Crystal record: ZrRhGa (P-6m2)

This crystal was modelled from ZrRhGa (P-62m) by relaxing it anew from a structure of space group P-6m2.

Method
Structure relaxed by r2SCAN in our DFT code. Relaxed separately: the hybrid HSE06 (our DFT code), PBEsol (our DFT code) and the machine-learned potential SevenNet-l3i5.

Computing times, on virtual CPUs of a shared AMD EPYC server
Method | k-points | One run
r2SCAN (our DFT code) | 9×9×12 | 26 s on 1 CPU
PBEsol (our DFT code) | 9×9×12 | 24 s on 1 CPU
r2SCAN+SOC (our DFT code) | 9×9×12 | 44 s on 1 CPU
OFR2 (VASP) | 9×9×12 | not given
HSE06 (our DFT code) | 9×9×11 | 45 s on 4 CPUs
HISS (our DFT code) | 9×9×11 | 43 s on 4 CPUs
SevenNet-l3i5 | n/a | under 1 s on 1 CPU
PBEsol+DMFT (w2dynamics) | 12×10×10 | not given
One run is the wall time to compute the 3-atom cell from scratch, at fixed geometry with those k-points, plus any analysis of its bands, orbitals and charges, which differs between methods. DMFT's k-points and times are for primitive cells, which can have fewer atoms, and one run covers its bands and all the iterations of its loop.

HSE06 tends to make a metal's bands too wide and its moments too large, so a GGA is often nearer to measurement. The density of states is a broadened average over interpolated bands, and can be 20% or more from the value at the Fermi level itself.

Properties
Property | Method and value
Formation energy (eV/atom) | r2SCAN gives −0.800, HSE06 gives −0.898, PBEsol gives −0.764, SevenNet-l3i5 gives −0.730
Volume per atom (Å³) | r2SCAN gives 16.84, HSE06 gives 16.77, PBEsol gives 16.44, SevenNet-l3i5 gives 17.52
Bulk modulus (GPa) | r2SCAN gives 158, PBEsol gives 161
Density of states at E_F (states/eV per atom) | r2SCAN gives 0.63, HSE06 gives 0.45, PBEsol gives 0.75
Shear modulus (GPa) | r2SCAN gives 50, PBEsol gives 49
Debye temperature from elasticity (K) | r2SCAN gives 313, PBEsol gives 311
Highest phonon at Γ (cm⁻¹) | HSE06 gives 248, PBEsol gives 242, SevenNet-l3i5 gives 190

It has no band gap in r2SCAN, and the states at the Fermi level are mainly Zr d and Rh d. It has none in HSE06 or HISS either. Dynamical mean-field theory (PBEsol+DMFT in w2dynamics; U = 4.5 eV and J = 0.67 eV on Rh d) describes the paramagnet at 600 K. Such results depend on U and J. The paramagnet is a Fermi liquid. It has a mass enhancement of 1.0 and no large unscreened d moment.

Experiment
A sample of this composition has been made, with a cell that fits P-62m (Zumdick et al., 2002).

Stability
At 0 K, PBEsol finds no imaginary vibration at the zone centre, though SevenNet-l3i5 finds it unstable against strain. In r2SCAN another structure, of space group P-62m, lies 104 meV/atom lower.

Structure
The crystal is hexagonal (P-6m2). Its primitive cell in extended XYZ format, in Å:
3
Lattice="4.3645 0 0 -2.1822 3.7798 0 0 0 3.0619" pbc="T T T"
Ga 2.182 1.26 1.531
Zr 0 0 0
Rh 0 2.52 1.531